Relaxed structures: Sn2SiGeO8

Hydrostatic pressure was applied to Sn2SiGeO8. The atoms and the lattice relaxed at each pressure.

Sn2SiGeO8 (Cmmm), at 2 GPa, relaxed in PBEsol:
{"group": "Cmmm", "cell": {"a": 6.341, "b": 6.464, "c": 6.002}, "sites": [["Ge", "2b", 0, 0.5, 0], ["O", "4g", 0.2081, 0, 0], ["O", "4h", 0.2192, 0, 0.5], ["O", "8n", 0, 0.32, 0.262], ["Si", "2c", 0, 0.5, 0.5], ["Sn", "4k", 0, 0, 0.2546]]}

Sn2SiGeO8 (Cmmm), at 4 GPa, relaxed in PBEsol:
{"group": "Cmmm", "cell": {"a": 6.321, "b": 6.442, "c": 5.99}, "sites": [["Ge", "2c", 0, 0.5, 0.5], ["O", "4g", 0.2194, 0, 0], ["O", "4h", 0.2082, 0, 0.5], ["O", "8n", 0, 0.3198, 0.238], ["Si", "2b", 0, 0.5, 0], ["Sn", "4k", 0, 0, 0.2454]]}

Sn2SiGeO8 (Cmmm), at 8 GPa, relaxed in PBEsol:
{"group": "Cmmm", "cell": {"a": 6.286, "b": 6.4, "c": 5.968}, "sites": [["Ge", "2c", 0, 0.5, 0.5], ["O", "4g", 0.2198, 0, 0], ["O", "4h", 0.2085, 0, 0.5], ["O", "8n", 0, 0.3195, 0.2381], ["Si", "2b", 0, 0.5, 0], ["Sn", "4k", 0, 0, 0.2454]]}
